Relaxed structures: Al3GaPAsSb2

In Al3GaPAsSb2, every Ga atom was replaced by B or In. Each began in the structure of Al3GaPAsSb2, and the atoms and the lattice relaxed within its symmetry.

Al3GaPAsSb2 (Amm2), relaxed in PBEsol+D3(BJ)-ATM (our DFT code):
{"group": "Amm2", "cell": {"a": 4.103, "b": 8.206, "c": 11.612}, "sites": [["Al", "2b", 0.5, 0, 0.9881], ["Al", "4d", 0, 0.2429, 0.2621], ["As", "2a", 0, 0, 0.8725], ["Ga", "2b", 0.5, 0, 0.4888], ["P", "2a", 0, 0, 0.3769], ["Sb", "4e", 0.5, 0.2488, 0.1247]]}

Al3GaPAsSb2 (Amm2), relaxed in r2SCAN+D3(BJ) (our DFT code):
{"group": "Amm2", "cell": {"a": 4.13, "b": 8.255, "c": 11.697}, "sites": [["Al", "2b", 0.5, 0, 0.9887], ["Al", "4d", 0, 0.2438, 0.2619], ["As", "2a", 0, 0, 0.8733], ["Ga", "2b", 0.5, 0, 0.4888], ["P", "2a", 0, 0, 0.3759], ["Sb", "4e", 0.5, 0.249, 0.1248]]}

Al3GaPAsSb2 (Amm2), relaxed in r2SCAN-L (VASP):
{"group": "Amm2", "cell": {"a": 4.146, "b": 8.278, "c": 11.75}, "sites": [["Al", "2b", 0.5, 0, 0.9894], ["Al", "4d", 0, 0.244, 0.2616], ["As", "2a", 0, 0, 0.8739], ["Ga", "2b", 0.5, 0, 0.4882], ["P", "2a", 0, 0, 0.3749], ["Sb", "4e", 0.5, 0.249, 0.1252]]}

Al3GaPAsSb2 (Amm2), relaxed in HISS (our DFT code):
{"group": "Amm2", "cell": {"a": 4.127, "b": 8.255, "c": 11.709}, "sites": [["Al", "2b", 0.5, 0, 0.9891], ["Al", "4d", 0, 0.2438, 0.2616], ["As", "2a", 0, 0, 0.8734], ["Ga", "2b", 0.5, 0, 0.4889], ["P", "2a", 0, 0, 0.3761], ["Sb", "4e", 0.5, 0.2492, 0.1247]]}

Al3BPAsSb2 (Amm2), unstable to distortion according to a learned potential, relaxed in PBEsol (VASP):
{"group": "Amm2", "cell": {"a": 3.929, "b": 8.062, "c": 11.412}, "sites": [["Al", "2b", 0.5, 0, 0.9886], ["Al", "4d", 0, 0.2374, 0.2645], ["As", "2a", 0, 0, 0.8675], ["B", "2b", 0.5, 0, 0.4918], ["P", "2a", 0, 0, 0.3975], ["Sb", "4e", 0.5, 0.2317, 0.6129]]}

Al3BPAsSb2 (Amm2), unstable to distortion according to a learned potential, relaxed in PBEsol+D3(BJ)-ATM (our DFT code):
{"group": "Amm2", "cell": {"a": 3.886, "b": 7.99, "c": 11.3}, "sites": [["Al", "2b", 0.5, 0, 0.9879], ["Al", "4d", 0, 0.236, 0.2646], ["As", "2a", 0, 0, 0.8661], ["B", "2b", 0.5, 0, 0.4924], ["P", "2a", 0, 0, 0.3986], ["Sb", "4e", 0.5, 0.2323, 0.6129]]}

Al3BPAsSb2 (Amm2), unstable to distortion according to a learned potential, relaxed in r2SCAN+D3(BJ) (our DFT code):
{"group": "Amm2", "cell": {"a": 3.956, "b": 8.021, "c": 11.364}, "sites": [["Al", "2b", 0.5, 0, 0.9885], ["Al", "4d", 0, 0.241, 0.2627], ["As", "2a", 0, 0, 0.8703], ["B", "2b", 0.5, 0, 0.494], ["P", "2a", 0, 0, 0.3933], ["Sb", "4e", 0.5, 0.2328, 0.6143]]}

Al3BPAsSb2 (Amm2), unstable to distortion according to a learned potential, relaxed in r2SCAN-L (VASP):
{"group": "Amm2", "cell": {"a": 3.979, "b": 8.048, "c": 11.394}, "sites": [["Al", "2b", 0.5, 0, 0.9891], ["Al", "4d", 0, 0.2418, 0.2626], ["As", "2a", 0, 0, 0.8712], ["B", "2b", 0.5, 0, 0.4934], ["P", "2a", 0, 0, 0.3921], ["Sb", "4e", 0.5, 0.2326, 0.6145]]}

Al3BPAsSb2 (Amm2), unstable to distortion according to a learned potential, relaxed in HSE06 (our DFT code):
{"group": "Amm2", "cell": {"a": 3.962, "b": 8.044, "c": 11.401}, "sites": [["Al", "2b", 0.5, 0, 0.9894], ["Al", "4d", 0, 0.2423, 0.2621], ["As", "2a", 0, 0, 0.8712], ["B", "2b", 0.5, 0, 0.494], ["P", "2a", 0, 0, 0.393], ["Sb", "4e", 0.5, 0.2316, 0.6141]]}

Al3BPAsSb2 (Amm2), unstable to distortion according to a learned potential, relaxed in HISS (our DFT code):
{"group": "Amm2", "cell": {"a": 3.947, "b": 8.012, "c": 11.363}, "sites": [["Al", "2b", 0.5, 0, 0.9894], ["Al", "4d", 0, 0.2428, 0.2619], ["As", "2a", 0, 0, 0.8714], ["B", "2b", 0.5, 0, 0.4942], ["P", "2a", 0, 0, 0.3927], ["Sb", "4e", 0.5, 0.2318, 0.6142]]}

Al3InPAsSb2 (Amm2), relaxed in r2SCAN (our DFT code):
{"group": "Amm2", "cell": {"a": 4.237, "b": 8.411, "c": 11.968}, "sites": [["Al", "2b", 0.5, 0, 0.9901], ["Al", "4d", 0, 0.2451, 0.2611], ["As", "2a", 0, 0, 0.875], ["In", "2b", 0.5, 0, 0.4874], ["P", "2a", 0, 0, 0.3653], ["Sb", "4e", 0.5, 0.2413, 0.13]]}

Al3InPAsSb2 (Amm2), relaxed in PBEsol (VASP):
{"group": "Amm2", "cell": {"a": 4.231, "b": 8.397, "c": 11.932}, "sites": [["Al", "2b", 0.5, 0, 0.9896], ["Al", "4d", 0, 0.2449, 0.2614], ["As", "2a", 0, 0, 0.8747], ["In", "2b", 0.5, 0, 0.4874], ["P", "2a", 0, 0, 0.3659], ["Sb", "4e", 0.5, 0.2414, 0.1298]]}

Al3InPAsSb2 (Amm2), relaxed in PBEsol+D3(BJ)-ATM (our DFT code):
{"group": "Amm2", "cell": {"a": 4.19, "b": 8.315, "c": 11.809}, "sites": [["Al", "2b", 0.5, 0, 0.9896], ["Al", "4d", 0, 0.2455, 0.2614], ["As", "2a", 0, 0, 0.8749], ["In", "2b", 0.5, 0, 0.4871], ["P", "2a", 0, 0, 0.3655], ["Sb", "4e", 0.5, 0.2412, 0.13]]}

Al3InPAsSb2 (Amm2), relaxed in r2SCAN+D3(BJ) (our DFT code):
{"group": "Amm2", "cell": {"a": 4.218, "b": 8.371, "c": 11.91}, "sites": [["Al", "2b", 0.5, 0, 0.99], ["Al", "4d", 0, 0.2454, 0.2612], ["As", "2a", 0, 0, 0.8751], ["In", "2b", 0.5, 0, 0.4873], ["P", "2a", 0, 0, 0.3652], ["Sb", "4e", 0.5, 0.2413, 0.13]]}

Al3InPAsSb2 (Amm2), relaxed in HSE06 (our DFT code):
{"group": "Amm2", "cell": {"a": 4.233, "b": 8.405, "c": 11.966}, "sites": [["Al", "2b", 0.5, 0, 0.9903], ["Al", "4d", 0, 0.2449, 0.2609], ["As", "2a", 0, 0, 0.875], ["In", "2b", 0.5, 0, 0.4874], ["P", "2a", 0, 0, 0.3656], ["Sb", "4e", 0.5, 0.2414, 0.1299]]}

Al3InPAsSb2 (Amm2), relaxed in HISS (our DFT code):
{"group": "Amm2", "cell": {"a": 4.212, "b": 8.37, "c": 11.915}, "sites": [["Al", "2b", 0.5, 0, 0.9902], ["Al", "4d", 0, 0.2449, 0.2609], ["As", "2a", 0, 0, 0.8749], ["In", "2b", 0.5, 0, 0.4876], ["P", "2a", 0, 0, 0.3661], ["Sb", "4e", 0.5, 0.2416, 0.1297]]}

Al3InPAsSb2 (Amm2), held on the lattice of Al3GaPAsSb2, relaxed in r2SCAN (our DFT code):
{"group": "Amm2", "cell": {"a": 4.15, "b": 8.293, "c": 11.753}, "sites": [["Al", "2b", 0.5, 0, 0.9896], ["Al", "4d", 0, 0.2457, 0.2617], ["As", "2a", 0, 0, 0.8746], ["In", "2b", 0.5, 0, 0.4877], ["P", "2a", 0, 0, 0.3649], ["Sb", "4e", 0.5, 0.2409, 0.1299]]}

Al3InPAsSb2 (Amm2), held on the lattice of Al3GaPAsSb2, relaxed in PBEsol (VASP):
{"group": "Amm2", "cell": {"a": 4.145, "b": 8.285, "c": 11.731}, "sites": [["Al", "2b", 0.5, 0, 0.9891], ["Al", "4d", 0, 0.2453, 0.2621], ["As", "2a", 0, 0, 0.8742], ["In", "2b", 0.5, 0, 0.4877], ["P", "2a", 0, 0, 0.3655], ["Sb", "4e", 0.5, 0.241, 0.1296]]}

Al3InPAsSb2 (Amm2), held on the lattice of Al3GaPAsSb2, relaxed in PBEsol+D3(BJ)-ATM (our DFT code):
{"group": "Amm2", "cell": {"a": 4.103, "b": 8.206, "c": 11.613}, "sites": [["Al", "2b", 0.5, 0, 0.9892], ["Al", "4d", 0, 0.2461, 0.2622], ["As", "2a", 0, 0, 0.8745], ["In", "2b", 0.5, 0, 0.4874], ["P", "2a", 0, 0, 0.3649], ["Sb", "4e", 0.5, 0.2409, 0.1298]]}

Al3InPAsSb2 (Amm2), held on the lattice of Al3GaPAsSb2, relaxed in r2SCAN+D3(BJ) (our DFT code):
{"group": "Amm2", "cell": {"a": 4.13, "b": 8.255, "c": 11.697}, "sites": [["Al", "2b", 0.5, 0, 0.9896], ["Al", "4d", 0, 0.246, 0.2619], ["As", "2a", 0, 0, 0.8747], ["In", "2b", 0.5, 0, 0.4875], ["P", "2a", 0, 0, 0.3647], ["Sb", "4e", 0.5, 0.241, 0.1299]]}

Al3InPAsSb2 (Amm2), held on the lattice of Al3GaPAsSb2, relaxed in r2SCAN-L (VASP):
{"group": "Amm2", "cell": {"a": 4.146, "b": 8.278, "c": 11.75}, "sites": [["Al", "2b", 0.5, 0, 0.9903], ["Al", "4d", 0, 0.2461, 0.2618], ["As", "2a", 0, 0, 0.8753], ["In", "2b", 0.5, 0, 0.4867], ["P", "2a", 0, 0, 0.3637], ["Sb", "4e", 0.5, 0.2413, 0.1302]]}

Al3InPAsSb2 (Amm2), held on the lattice of Al3GaPAsSb2, relaxed in HSE06 (our DFT code):
{"group": "Amm2", "cell": {"a": 4.148, "b": 8.292, "c": 11.758}, "sites": [["Al", "2b", 0.5, 0, 0.9899], ["Al", "4d", 0, 0.2455, 0.2616], ["As", "2a", 0, 0, 0.8746], ["In", "2b", 0.5, 0, 0.4876], ["P", "2a", 0, 0, 0.3651], ["Sb", "4e", 0.5, 0.2411, 0.1298]]}

Al3InPAsSb2 (Amm2), held on the lattice of Al3GaPAsSb2, relaxed in HISS (our DFT code):
{"group": "Amm2", "cell": {"a": 4.127, "b": 8.255, "c": 11.71}, "sites": [["Al", "2b", 0.5, 0, 0.9899], ["Al", "4d", 0, 0.2455, 0.2616], ["As", "2a", 0, 0, 0.8746], ["In", "2b", 0.5, 0, 0.4878], ["P", "2a", 0, 0, 0.3656], ["Sb", "4e", 0.5, 0.2414, 0.1295]]}
